Crystal record: Hf3Sn3S2Se10 (Cm)

This crystal was derived from Zr3SSe5 (P31m; itself made from ZrSe2 by substitution) by replacing 50% of the Zr by Hf in an ordered pattern, then replacing Zr by Sn.

How was it computed?
Structure relaxed by r2SCAN+D3(BJ) in the program VASP. Relaxed separately: rev-vdW-DF2 (VASP).

Computing times, on virtual CPUs of a shared Intel Xeon server
Method | k-points | One run
r2SCAN+D3(BJ) (VASP) | 6×6×6 | not given
r2SCAN+D3(BJ) (GPAW) | 6×6×6 | 29 min on 8 CPUs
rev-vdW-DF2 (VASP) | 6×6×6 | not given
One run is the wall time to compute the 18-atom cell from scratch, at fixed geometry with those k-points, plus any analysis of its bands, orbitals and charges, which differs between methods.

The formation energy's elemental references include the S8 molecule. The density of states is a broadened average over interpolated bands, and can be 20% or more from the value at the Fermi level itself.

Where are the atoms?
The crystal is monoclinic (Cm). Its primitive cell in POSCAR format:
Hf3Sn3S2Se10
1.0
6.5938 0 -0.0689
-3.359 5.6274 6.2215
-3.359 -5.6274 6.2215
S Se Hf Sn
2 10 3 3
Direct
0.1192 0.1167 0.1167
0.6113 0.6153 0.6153
0.0496 0.7084 0.043
0.5308 0.2064 0.5393
0.5308 0.5393 0.2064
0.0496 0.043 0.7084
0.1273 0.4603 0.7939
0.63 0.9614 0.2957
0.0472 0.3743 0.3743
0.5316 0.8753 0.8753
0.63 0.2957 0.9614
0.1273 0.7939 0.4603
0.3424 0.3417 0.6689
0.3424 0.6689 0.3417
0.3307 0.0086 0.0086
0.834 0.8321 0.1627
0.834 0.1627 0.8321
0.8319 0.4962 0.4962

What does the calculation predict?
Formation energy (eV/atom): r2SCAN+D3(BJ) gives −0.983, rev-vdW-DF2 gives −0.834
Volume per atom (Å³): r2SCAN+D3(BJ) gives 25.51, rev-vdW-DF2 gives 25.36
Density of states within 0.4 eV of E_F (states/eV per atom): r2SCAN+D3(BJ) gives 0.20, rev-vdW-DF2 gives 0.33

It has no band gap in r2SCAN+D3(BJ), and the states at the Fermi level are mainly Se p.